Relaxed structures: BeTe

In BeTe, one Be atom in 27 was replaced by Si or As. All runs used one cell of 54 atoms, in which the atoms and the lattice relaxed.

BeTe (F-43m), relaxed in M06-SX (VASP):
{"group": "F-43m", "cell": {"a": 5.618}, "sites": [["Be", "4a", 0, 0, 0], ["Te", "4d", 0.25, 0.25, 0.75]]}

Si substituting for Be in BeTe (F-43m), 1 in 27, relaxed in r2SCAN (our DFT code):
{"group": "F-43m", "cell": {"a": 17.079}, "sites": [["Be", "16e", 0.1665, 0.1665, 0.3335], ["Be", "16e", 0.1666, 0.1666, 0.6666], ["Be", "24f", 0, 0, 0.3333], ["Be", "48h", 0.0003, 0.1684, 0.8316], ["Si", "4a", 0, 0, 0], ["Te", "4d", 0.25, 0.25, 0.75], ["Te", "16e", 0.0833, 0.0833, 0.4167], ["Te", "16e", 0.0925, 0.0925, 0.0925], ["Te", "24g", 0.0831, 0.25, 0.25], ["Te", "48h", 0.0833, 0.0833, 0.75]]}

Si substituting for Be in BeTe (F-43m), 1 in 27, relaxed in PBEsol (VASP):
{"group": "F-43m", "cell": {"a": 16.938}, "sites": [["Be", "16e", 0.1665, 0.1665, 0.3335], ["Be", "16e", 0.1666, 0.1666, 0.6666], ["Be", "24f", 0, 0, 0.3334], ["Be", "48h", 0.0006, 0.1684, 0.8316], ["Si", "4a", 0, 0, 0], ["Te", "4d", 0.25, 0.25, 0.75], ["Te", "16e", 0.0833, 0.0833, 0.4167], ["Te", "16e", 0.0926, 0.0926, 0.0926], ["Te", "24g", 0.0831, 0.25, 0.25], ["Te", "48h", 0.0834, 0.0834, 0.75]]}

Si substituting for Be in BeTe (F-43m), 1 in 27, relaxed in HSE06 (VASP):
{"group": "F-43m", "cell": {"a": 16.991}, "sites": [["Be", "16e", 0.1665, 0.1665, 0.3335], ["Be", "16e", 0.1666, 0.1666, 0.6666], ["Be", "24f", 0, 0, 0.3334], ["Be", "48h", 0.0004, 0.1684, 0.8316], ["Si", "4a", 0, 0, 0], ["Te", "4d", 0.25, 0.25, 0.75], ["Te", "16e", 0.0833, 0.0833, 0.4167], ["Te", "16e", 0.0926, 0.0926, 0.0926], ["Te", "24g", 0.0831, 0.25, 0.25], ["Te", "48h", 0.0833, 0.0833, 0.75]]}

Si substituting for Be in BeTe (F-43m), 1 in 27, relaxed in M06-SX (VASP):
{"group": "F-43m", "cell": {"a": 16.958}, "sites": [["Be", "16e", 0.1665, 0.1665, 0.3335], ["Be", "16e", 0.1666, 0.1666, 0.6666], ["Be", "24f", 0, 0, 0.3333], ["Be", "48h", 0.0005, 0.1684, 0.8316], ["Si", "4a", 0, 0, 0], ["Te", "4d", 0.25, 0.25, 0.75], ["Te", "16e", 0.0833, 0.0833, 0.4167], ["Te", "16e", 0.0925, 0.0925, 0.0925], ["Te", "24g", 0.0831, 0.25, 0.25], ["Te", "48h", 0.0833, 0.0833, 0.75]]}

As substituting for Be in BeTe (F-43m), 1 in 27, spin-polarized, relaxed in r2SCAN (our DFT code):
{"group": "F-43m", "cell": {"a": 17.078}, "sites": [["As", "4a", 0, 0, 0], ["Be", "16e", 0.1665, 0.1665, 0.3335], ["Be", "16e", 0.1666, 0.1666, 0.6666], ["Be", "24f", 0, 0, 0.3334], ["Be", "48h", 0.0006, 0.1685, 0.8315], ["Te", "4d", 0.25, 0.25, 0.75], ["Te", "16e", 0.0833, 0.0833, 0.4167], ["Te", "16e", 0.0937, 0.0937, 0.0937], ["Te", "24g", 0.0833, 0.25, 0.25], ["Te", "48h", 0.0833, 0.0833, 0.75]]}

As substituting for Be in BeTe (F-43m), 1 in 27, spin-polarized, relaxed in PBEsol (VASP):
{"group": "F-43m", "cell": {"a": 16.935}, "sites": [["As", "4a", 0, 0, 0], ["Be", "16e", 0.1664, 0.1664, 0.3336], ["Be", "16e", 0.1666, 0.1666, 0.6666], ["Be", "24f", 0, 0, 0.3335], ["Be", "48h", 0.0011, 0.1686, 0.8314], ["Te", "4d", 0.25, 0.25, 0.75], ["Te", "16e", 0.0833, 0.0833, 0.4167], ["Te", "16e", 0.0938, 0.0938, 0.0938], ["Te", "24g", 0.0834, 0.25, 0.25], ["Te", "48h", 0.0833, 0.0833, 0.7499]]}
